Relaxed structures: CuAlAsCl

Biaxial strain was applied to CuAlAsCl in the (0001) plane. Positive strain is tensile. Indices refer to the conventional cell of the ordered crystal (R3m). The atoms and the rest of the lattice relaxed, so that the only stress is the imposed one.

CuAlAsCl (R3m), unstable to distortion according to a learned potential, relaxed in PBEsol (GPAW):
{"group": "R3m", "cell": {"a": 3.954, "c": 18.853}, "sites": [["Al", "3a", 0, 0, 0.502], ["As", "3a", 0, 0, 0.8741], ["Cl", "3a", 0, 0, 0.3775], ["Cu", "3a", 0, 0, 0.9964]]}

CuAlAsCl (R3m), unstable to distortion according to a learned potential, relaxed in PBEsol+U (VASP):
{"group": "R3m", "cell": {"a": 3.951, "c": 18.898}, "sites": [["Al", "3a", 0, 0, 0.4984], ["As", "3a", 0, 0, 0.1259], ["Cl", "3a", 0, 0, 0.6222], ["Cu", "3a", 0, 0, 0.0035]]}

CuAlAsCl (R3m), unstable to distortion according to a learned potential, relaxed in vdW-DF-cx (SIESTA):
{"group": "R3m", "cell": {"a": 3.995, "c": 19.079}, "sites": [["Al", "3a", 0, 0, 0.5028], ["As", "3a", 0, 0, 0.8734], ["Cl", "3a", 0, 0, 0.378], ["Cu", "3a", 0, 0, 0.9959]]}

CuAlAsCl (R3m), -2.4% biaxial strain in the (0001) plane, relaxed in PBEsol (GPAW):
{"group": "R3m", "cell": {"a": 3.859, "c": 19.174}, "sites": [["Al", "3a", 0, 0, 0.5006], ["As", "3a", 0, 0, 0.8755], ["Cl", "3a", 0, 0, 0.3782], ["Cu", "3a", 0, 0, 0.9956]]}

CuAlAsCl (R3m), -2.4% biaxial strain in the (0001) plane, relaxed in PBEsol+U (VASP):
{"group": "R3m", "cell": {"a": 3.856, "c": 19.203}, "sites": [["Al", "3a", 0, 0, 0.5003], ["As", "3a", 0, 0, 0.8755], ["Cl", "3a", 0, 0, 0.3785], ["Cu", "3a", 0, 0, 0.9957]]}

CuAlAsCl (R3m), -2.4% biaxial strain in the (0001) plane, relaxed in vdW-DF-cx (SIESTA):
{"group": "R3m", "cell": {"a": 3.9, "c": 19.437}, "sites": [["Al", "3a", 0, 0, 0.5014], ["As", "3a", 0, 0, 0.8749], ["Cl", "3a", 0, 0, 0.379], ["Cu", "3a", 0, 0, 0.9948]]}

CuAlAsCl (R3m), -1.2% biaxial strain in the (0001) plane, relaxed in PBEsol (GPAW):
{"group": "R3m", "cell": {"a": 3.907, "c": 19.009}, "sites": [["Al", "3a", 0, 0, 0.5013], ["As", "3a", 0, 0, 0.8748], ["Cl", "3a", 0, 0, 0.3778], ["Cu", "3a", 0, 0, 0.9961]]}

CuAlAsCl (R3m), -1.2% biaxial strain in the (0001) plane, relaxed in PBEsol+U (VASP):
{"group": "R3m", "cell": {"a": 3.903, "c": 19.045}, "sites": [["Al", "3a", 0, 0, 0.4991], ["As", "3a", 0, 0, 0.1252], ["Cl", "3a", 0, 0, 0.6219], ["Cu", "3a", 0, 0, 0.0038]]}

CuAlAsCl (R3m), -1.2% biaxial strain in the (0001) plane, relaxed in vdW-DF-cx (SIESTA):
{"group": "R3m", "cell": {"a": 3.947, "c": 19.25}, "sites": [["Al", "3a", 0, 0, 0.4979], ["As", "3a", 0, 0, 0.1259], ["Cl", "3a", 0, 0, 0.6216], ["Cu", "3a", 0, 0, 0.0046]]}

CuAlAsCl (R3m), +1.2% biaxial strain in the (0001) plane, relaxed in PBEsol (GPAW):
{"group": "R3m", "cell": {"a": 4.001, "c": 18.707}, "sites": [["Al", "3a", 0, 0, 0.4973], ["As", "3a", 0, 0, 0.1266], ["Cl", "3a", 0, 0, 0.6227], ["Cu", "3a", 0, 0, 0.0034]]}

CuAlAsCl (R3m), +1.2% biaxial strain in the (0001) plane, relaxed in PBEsol+U (VASP):
{"group": "R3m", "cell": {"a": 3.998, "c": 18.757}, "sites": [["Al", "3a", 0, 0, 0.5022], ["As", "3a", 0, 0, 0.8735], ["Cl", "3a", 0, 0, 0.3775], ["Cu", "3a", 0, 0, 0.9968]]}

CuAlAsCl (R3m), +1.2% biaxial strain in the (0001) plane, relaxed in vdW-DF-cx (SIESTA):
{"group": "R3m", "cell": {"a": 4.043, "c": 18.915}, "sites": [["Al", "3a", 0, 0, 0.4965], ["As", "3a", 0, 0, 0.1274], ["Cl", "3a", 0, 0, 0.6224], ["Cu", "3a", 0, 0, 0.0037]]}

CuAlAsCl (R3m), +2.4% biaxial strain in the (0001) plane, relaxed in PBEsol (GPAW):
{"group": "R3m", "cell": {"a": 4.049, "c": 18.571}, "sites": [["Al", "3a", 0, 0, 0.4966], ["As", "3a", 0, 0, 0.1273], ["Cl", "3a", 0, 0, 0.6229], ["Cu", "3a", 0, 0, 0.0032]]}

CuAlAsCl (R3m), +2.4% biaxial strain in the (0001) plane, relaxed in PBEsol+U (VASP):
{"group": "R3m", "cell": {"a": 4.046, "c": 18.627}, "sites": [["Al", "3a", 0, 0, 0.4972], ["As", "3a", 0, 0, 0.1272], ["Cl", "3a", 0, 0, 0.6226], ["Cu", "3a", 0, 0, 0.003]]}

CuAlAsCl (R3m), +2.4% biaxial strain in the (0001) plane, relaxed in vdW-DF-cx (SIESTA):
{"group": "R3m", "cell": {"a": 4.091, "c": 18.762}, "sites": [["Al", "3a", 0, 0, 0.5042], ["As", "3a", 0, 0, 0.8719], ["Cl", "3a", 0, 0, 0.3772], ["Cu", "3a", 0, 0, 0.9966]]}

CuAlAsCl (R3m), +2.4% biaxial strain in the (0001) plane, other dimensions held, relaxed in PBEsol (GPAW):
{"group": "R3m", "cell": {"a": 4.049, "c": 18.853}, "sites": [["Al", "3a", 0, 0, 0.4968], ["As", "3a", 0, 0, 0.1269], ["Cl", "3a", 0, 0, 0.6218], ["Cu", "3a", 0, 0, 0.0045]]}

CuAlAsCl (R3m), +2.4% biaxial strain in the (0001) plane, other dimensions held, relaxed in PBEsol+U (VASP):
{"group": "R3m", "cell": {"a": 4.046, "c": 18.899}, "sites": [["Al", "3a", 0, 0, 0.4974], ["As", "3a", 0, 0, 0.1268], ["Cl", "3a", 0, 0, 0.6216], ["Cu", "3a", 0, 0, 0.0042]]}

CuAlAsCl (R3m), +2.4% biaxial strain in the (0001) plane, other dimensions held, relaxed in vdW-DF-cx (SIESTA):
{"group": "R3m", "cell": {"a": 4.091, "c": 19.08}, "sites": [["Al", "3a", 0, 0, 0.504], ["As", "3a", 0, 0, 0.8724], ["Cl", "3a", 0, 0, 0.3784], ["Cu", "3a", 0, 0, 0.9952]]}
